Relaxed structures: Ba2TiRuO6

In Ba2TiRuO6, one O atom in 18 (next to 2 Ru) was replaced by N, F or P. All runs used one cell of 30 atoms, in which the atoms and the lattice relaxed.

N substituting for O (next to 2 Ru) in Ba2TiRuO6 (P4/mmm), 1 in 18, relaxed in r2SCAN:
{"group": "P2/m", "cell": {"a": 5.619, "b": 8.072, "c": 8.863, "beta": 108.02}, "sites": [["Ba", "2k", 0, 0.2509, 0.5], ["Ba", "4o", 0.3498, 0.2461, 0.17], ["N", "1b", 0, 0.5, 0], ["O", "1a", 0, 0, 0], ["O", "1d", 0.5, 0, 0], ["O", "1e", 0.5, 0.5, 0], ["O", "2l", 0.5, 0.2458, 0.5], ["O", "2m", 0.1705, 0, 0.3334], ["O", "2m", 0.3297, 0, 0.6666], ["O", "2n", 0.1782, 0.5, 0.3338], ["O", "2n", 0.3213, 0.5, 0.6687], ["O", "4o", 0.1586, 0.245, 0.8349], ["Ru", "1h", 0.5, 0.5, 0.5], ["Ru", "2n", 0.1463, 0.5, 0.8442], ["Ti", "1g", 0.5, 0, 0.5], ["Ti", "2m", 0.1593, 0, 0.8339]]}

N substituting for O (next to 2 Ru) in Ba2TiRuO6 (P4/mmm), 1 in 18, relaxed in PBEsol:
{"group": "P2/m", "cell": {"a": 5.584, "b": 7.998, "c": 8.809, "beta": 108.04}, "sites": [["Ba", "2k", 0, 0.2508, 0.5], ["Ba", "4o", 0.3475, 0.2464, 0.1697], ["N", "1b", 0, 0.5, 0], ["O", "1a", 0, 0, 0], ["O", "1d", 0.5, 0, 0], ["O", "1e", 0.5, 0.5, 0], ["O", "2l", 0.5, 0.2468, 0.5], ["O", "2m", 0.1699, 0, 0.3335], ["O", "2m", 0.3305, 0, 0.6668], ["O", "2n", 0.1728, 0.5, 0.3355], ["O", "2n", 0.3262, 0.5, 0.6698], ["O", "4o", 0.16, 0.2459, 0.8346], ["Ru", "1h", 0.5, 0.5, 0.5], ["Ru", "2n", 0.1483, 0.5, 0.8434], ["Ti", "1g", 0.5, 0, 0.5], ["Ti", "2m", 0.1606, 0, 0.8338]]}

F substituting for O (next to 2 Ru) in Ba2TiRuO6 (P4/mmm), 1 in 18, relaxed in r2SCAN:
{"group": "P2/m", "cell": {"a": 5.663, "b": 8.027, "c": 8.912, "beta": 107.68}, "sites": [["Ba", "2k", 0, 0.2518, 0.5], ["Ba", "4o", 0.3364, 0.254, 0.1681], ["F", "1d", 0.5, 0, 0], ["O", "1a", 0, 0, 0], ["O", "1b", 0, 0.5, 0], ["O", "1e", 0.5, 0.5, 0], ["O", "2l", 0.5, 0.2552, 0.5], ["O", "2m", 0.1783, 0, 0.3344], ["O", "2m", 0.3319, 0, 0.6702], ["O", "2n", 0.1691, 0.5, 0.3331], ["O", "2n", 0.3319, 0.5, 0.6667], ["O", "4o", 0.1622, 0.255, 0.8323], ["Ru", "1g", 0.5, 0, 0.5], ["Ru", "2m", 0.1432, 0, 0.824], ["Ti", "1h", 0.5, 0.5, 0.5], ["Ti", "2n", 0.1645, 0.5, 0.833]]}

F substituting for O (next to 2 Ru) in Ba2TiRuO6 (P4/mmm), 1 in 18, relaxed in PBEsol:
{"group": "P2/m", "cell": {"a": 5.628, "b": 7.959, "c": 8.862, "beta": 107.76}, "sites": [["Ba", "2k", 0, 0.2523, 0.5], ["Ba", "4o", 0.3359, 0.2542, 0.1682], ["F", "1d", 0.5, 0, 0], ["O", "1a", 0, 0, 0], ["O", "1b", 0, 0.5, 0], ["O", "1e", 0.5, 0.5, 0], ["O", "2l", 0.5, 0.2542, 0.5], ["O", "2m", 0.1734, 0, 0.3398], ["O", "2m", 0.3416, 0, 0.6754], ["O", "2n", 0.1692, 0.5, 0.3331], ["O", "2n", 0.3319, 0.5, 0.6667], ["O", "4o", 0.1618, 0.254, 0.8322], ["Ru", "1g", 0.5, 0, 0.5], ["Ru", "2m", 0.1424, 0, 0.8235], ["Ti", "1h", 0.5, 0.5, 0.5], ["Ti", "2n", 0.1646, 0.5, 0.8331]]}

P substituting for O (next to 2 Ru) in Ba2TiRuO6 (P4/mmm), 1 in 18, relaxed in r2SCAN:
{"group": "P2/m", "cell": {"a": 5.715, "b": 8.089, "c": 9.01, "beta": 107.38}, "sites": [["Ba", "2k", 0, 0.2535, 0.5], ["Ba", "4o", 0.3151, 0.2626, 0.1755], ["O", "1a", 0, 0, 0], ["O", "1b", 0, 0.5, 0], ["O", "1e", 0.5, 0.5, 0], ["O", "2l", 0.5, 0.2558, 0.5], ["O", "2m", 0.1763, 0, 0.328], ["O", "2m", 0.3137, 0, 0.6473], ["O", "2n", 0.1676, 0.5, 0.3371], ["O", "2n", 0.3393, 0.5, 0.668], ["O", "4o", 0.1616, 0.2595, 0.8252], ["P", "1d", 0.5, 0, 0], ["Ru", "1g", 0.5, 0, 0.5], ["Ru", "2m", 0.1702, 0, 0.8264], ["Ti", "1h", 0.5, 0.5, 0.5], ["Ti", "2n", 0.1782, 0.5, 0.8334]]}

P substituting for O (next to 2 Ru) in Ba2TiRuO6 (P4/mmm), 1 in 18, relaxed in PBEsol:
{"group": "P2/m", "cell": {"a": 5.676, "b": 8.017, "c": 8.946, "beta": 107.35}, "sites": [["Ba", "2k", 0, 0.254, 0.5], ["Ba", "4o", 0.3177, 0.2627, 0.1747], ["O", "1a", 0, 0, 0], ["O", "1b", 0, 0.5, 0], ["O", "1e", 0.5, 0.5, 0], ["O", "2l", 0.5, 0.2546, 0.5], ["O", "2m", 0.1826, 0, 0.3259], ["O", "2m", 0.3032, 0, 0.6444], ["O", "2n", 0.1673, 0.5, 0.3363], ["O", "2n", 0.3387, 0.5, 0.6676], ["O", "4o", 0.1589, 0.2582, 0.8246], ["P", "1d", 0.5, 0, 0], ["Ru", "1g", 0.5, 0, 0.5], ["Ru", "2m", 0.1654, 0, 0.8251], ["Ti", "1h", 0.5, 0.5, 0.5], ["Ti", "2n", 0.1755, 0.5, 0.833]]}
